Monoclinic Tl2ZnZrS4 from first principles

Tl2ZnZrS4 was modelled from Tl2ZnTiS4 (C2/m; itself made from TlBiSe2 by substitution) by replacing Ti by Zr.

How was it computed?
PBE: plane-wave DFT (VASP), gave the structure
MACE-MPA-0: machine-learned potential, relaxed for itself

Computing times, on virtual CPUs of a shared server
Method | k-points | One run
PBE (VASP) | 7×7×4 | 4 min on 2 CPUs
MACE-MPA-0 | n/a | under 1 s on 1 CPU
One run is the wall time to compute the 8-atom cell from scratch, at fixed geometry with those k-points, plus any analysis of its bands, orbitals and charges, which differs between methods.

A machine-learned potential finds that this structure, once disturbed, distorts and gains at least 11 meV per atom. Spin-orbit coupling is left out of the properties listed below, though the crystal holds Tl. The formation energy's elemental references include the S8 molecule.

Where are the atoms?
The crystal is monoclinic (C2/m). Its primitive cell in extended XYZ format, in Å:
8
Lattice="7.514 -1.8566 0.0378 7.514 1.8566 0.0378 -0.8014 0 6.8146" pbc="T T T"
S 1.259 0 2.723
S 6.186 0 1.002
S 8.041 0 5.888
S 12.968 0 4.167
Zr 7.113 0 3.445
Zn 0 0 0
Tl 11.287 0 1.672
Tl 2.939 0 5.218

Zr has 6 S at 2.58 to 2.61 Å; Zn has 6 S at 2.48 to 3.00 Å.

What does the calculation predict?
Property | Method and value
Band gap (eV) | PBE gives 1.01
Formation energy (eV/atom) | PBE gives −0.855, MACE-MPA-0 gives −0.855
Volume per atom (Å³) | PBE gives 23.78, MACE-MPA-0 gives 24.02

In PBE the gap is indirect; the valence edge is mainly S p; the conduction edge is mainly Zr d and Zn s.

What is known of its stability?
At 0 K, MACE-MPA-0 finds it unstable, with imaginary vibration at the zone centre (down to 53i cm⁻¹).